Relaxed structures: La4MgOS6

In La4MgOS6, one Mg atom in 4 was replaced by Cu or Bi. All runs used one cell of 48 atoms, in which the atoms and the lattice relaxed.

Cu substituting for Mg in La4MgOS6 (P63mc), 1 in 4, relaxed in PBE:
{"group": "P3m1", "cell": {"a": 9.514, "c": 13.75}, "sites": [["Cu", "1a", 0, 0, 0.0288], ["La", "1b", "1/3", "2/3", 0.393], ["La", "1b", "1/3", "2/3", 0.8907], ["La", "1c", "2/3", "1/3", 0.1408], ["La", "1c", "2/3", "1/3", 0.6447], ["La", "3d", 0.1975, 0.395, 0.6578], ["La", "3d", 0.1981, 0.3963, 0.1579], ["La", "3d", 0.3902, 0.1951, 0.9087], ["La", "3d", 0.3962, 0.1981, 0.4095], ["Mg", "1a", 0, 0, 0.2479], ["Mg", "1a", 0, 0, 0.4954], ["Mg", "1a", 0, 0, 0.7503], ["O", "1b", "1/3", "2/3", 0.2201], ["O", "1b", "1/3", "2/3", 0.7184], ["O", "1c", "2/3", "1/3", 0.4697], ["O", "1c", "2/3", "1/3", 0.9701], ["S", "3d", 0.0607, 0.5303, 0.5186], ["S", "3d", 0.0615, 0.5308, 0.0204], ["S", "3d", 0.1237, 0.2474, 0.359], ["S", "3d", 0.1271, 0.2542, 0.8538], ["S", "3d", 0.2463, 0.1231, 0.1131], ["S", "3d", 0.247, 0.1235, 0.607], ["S", "3d", 0.5311, 0.0621, 0.2689], ["S", "3d", 0.5316, 0.0632, 0.7704]]}

Bi substituting for Mg in La4MgOS6 (P63mc), 1 in 4, spin-polarized, relaxed in PBE:
{"group": "P3m1", "cell": {"a": 9.544, "c": 13.891}, "sites": [["Bi", "1a", 0, 0, 0.9953], ["La", "1b", "1/3", "2/3", 0.3949], ["La", "1b", "1/3", "2/3", 0.8906], ["La", "1c", "2/3", "1/3", 0.1445], ["La", "1c", "2/3", "1/3", 0.6431], ["La", "3d", 0.1984, 0.3968, 0.6535], ["La", "3d", 0.1988, 0.3976, 0.1629], ["La", "3d", 0.3962, 0.1981, 0.4084], ["La", "3d", 0.3967, 0.1983, 0.9073], ["Mg", "1a", 0, 0, 0.2542], ["Mg", "1a", 0, 0, 0.4939], ["Mg", "1a", 0, 0, 0.7362], ["O", "1b", "1/3", "2/3", 0.2232], ["O", "1b", "1/3", "2/3", 0.718], ["O", "1c", "2/3", "1/3", 0.4703], ["O", "1c", "2/3", "1/3", 0.9709], ["S", "3d", 0.061, 0.5305, 0.5192], ["S", "3d", 0.0638, 0.5319, 0.0209], ["S", "3d", 0.1243, 0.2486, 0.3628], ["S", "3d", 0.128, 0.256, 0.8452], ["S", "3d", 0.2471, 0.1235, 0.6059], ["S", "3d", 0.258, 0.129, 0.128], ["S", "3d", 0.5305, 0.061, 0.2715], ["S", "3d", 0.5335, 0.0671, 0.7711]]}
